LiCuAgTeS3I (P1)

This crystal was built from Cu3TeS3Cl (R3m) by replacing 66.7% of the Cu by Ag in an ordered pattern, then replacing Cl by I, then replacing Ag by Li, then replacing 50% of the Li by Ag in an ordered pattern.

The geometry is from PBE (VASP, 520 eV cutoff). Single-point runs followed with the hybrid HSE06 (VASP). Values from the machine-learned potential SevenNet-0 follow a separate relaxation.

Computing times, on virtual CPUs of a shared server
Method | k-points | One run
PBE (VASP) | 4×4×4 | not given
r2SCAN (GPAW) | 4×4×4 | 4.2 min on 4 CPUs
HSE06 (VASP) | 2×2×2 | not given
SevenNet-0 | n/a | under 1 s on 1 CPU
One run is the wall time to compute the 8-atom cell from scratch, at fixed geometry with those k-points, plus any analysis of its bands, orbitals and charges, which differs between methods.

The HSE06 k-mesh misses a band edge, which was reached by a step of 0.54 eV along the PBE bands. Spin-orbit coupling is left out of the properties listed below, though the crystal holds I and Te. The formation energy's elemental references include the I2 molecule and the S8 molecule.

{"space_group": "P1 (No. 1)", "abc_angstrom": [5.822, 5.864, 5.888], "angles": [86.53, 81.08, 86.89], "sites": [["S", "1a", 0.0276, 0.5741, 0.0251], ["S", "1a", 0.0239, 0.0088, 0.5398], ["S", "1a", 0.5336, 0.0057, 0.0136], ["I", "1a", 0.401, 0.444, 0.4192], ["Ag", "1a", 0.8279, 0.2106, 0.2232], ["Li", "1a", 0.2281, 0.2222, 0.8161], ["Cu", "1a", 0.2186, 0.8291, 0.2243], ["Te", "1a", 0.7668, 0.7327, 0.766]]}

Property | Method and value
Band gap (eV) | PBE gives 1.05, HSE06 gives 2.07
Formation energy (eV/atom) | PBE gives −0.340, SevenNet-0 gives −0.374
Volume per atom (Å³) | PBE gives 24.75, SevenNet-0 gives 24.86
Bulk modulus (GPa) | PBE gives 31, SevenNet-0 gives 27

In PBE the gap is indirect; the valence edge is mainly Cu d and S p.

At 0 K, PBE finds no imaginary vibration at the zone centre.